Crystal record: CaCo4Sn6 (I-42m)

The starting structure is a calculated one from the Open Quantum Materials Database.

Method
We optimised the atoms and lattice with plane-wave r2SCAN in our DFT code, keeping the symmetry. We then ran the hybrid HSE06 (our DFT code) on the result. For comparison we relaxed it with PBEsol (our DFT code) and the machine-learned potential PET-OMat-S.

Computing times, on virtual CPUs of a shared AMD EPYC server
Method | k-points | One run
r2SCAN (our DFT code) | 7×7×7 | 2.4 min on 1 CPU
r2SCAN (VASP) | 7×7×7 | not given
PBEsol (our DFT code) | 7×7×7 | 1.7 min on 1 CPU
mBEEF (VASP) | 7×7×7 | not given
r2SCAN+rVV10 (our DFT code) | 7×7×7 | 2 min on 1 CPU
HSE06 (our DFT code) | 7×7×7 | 3.6 min on 16 CPUs
PET-OMat-S | n/a | under 1 s on 1 CPU
PBEsol+DMFT (w2dynamics) | 6×6×6 | not given
One run is the wall time to compute the 11-atom cell from scratch, at fixed geometry with those k-points, plus any analysis of its bands, orbitals and charges, which differs between methods. DMFT's k-points and times are for primitive cells, which can have fewer atoms, and one run covers its bands and all the iterations of its loop.

The properties listed below are for a state with no moment on Co. HSE06 tends to make a metal's bands too wide and its moments too large, so a GGA is often nearer to measurement. The density of states is a broadened average over interpolated bands, and can be 20% or more from the value at the Fermi level itself.

Structure
The crystal is tetragonal (I-42m). Its primitive cell in extended XYZ format, in Å:
11
Lattice="-3.3382 3.3382 4.6477 3.3382 -3.3382 4.6477 3.3382 3.3382 -4.6477" pbc="T T T"
Ca 0 0 0
Co 1.133 1.133 3.933
Co 1.133 -1.133 5.363
Co 2.205 2.205 -0.715
Co -1.133 1.133 5.363
Sn 0 3.338 0
Sn 3.338 0 0
Sn 1.171 1.171 6.56
Sn 1.171 -1.171 2.736
Sn 2.167 2.167 1.912
Sn -1.171 1.171 2.736

Stability
At 0 K, PBEsol finds no imaginary vibration at the zone centre.

Properties
Property | r2SCAN | HSE06 | PBEsol | PET-OMat-S
Formation energy (eV/atom) | −0.120 | n/a | −0.305 | −0.220
Volume per atom (Å³) | 18.83 | n/a | 18.50 | 19.32
Bulk modulus (GPa) | n/a | n/a | 110 | 96
Density of states within 0.4 eV of E_F (states/eV per atom) | 0.44 | 0.29 | 0.49 | n/a
Shear modulus (GPa) | n/a | n/a | 63 | 51
Debye temperature from elasticity (K) | n/a | n/a | 349 | 317
Highest phonon at Γ (cm⁻¹) | n/a | n/a | 277 | 256

It has no band gap in r2SCAN, and the states at the Fermi level are mainly Co d. It has none in HSE06 either. Dynamical mean-field theory (PBEsol+DMFT in w2dynamics; U = 7.3 eV and J = 0.88 eV on Co d) describes the paramagnet at 600 K. Such results depend on U and J. The paramagnet is a Fermi liquid. It has a mass enhancement of 1.3 and no large unscreened d moment.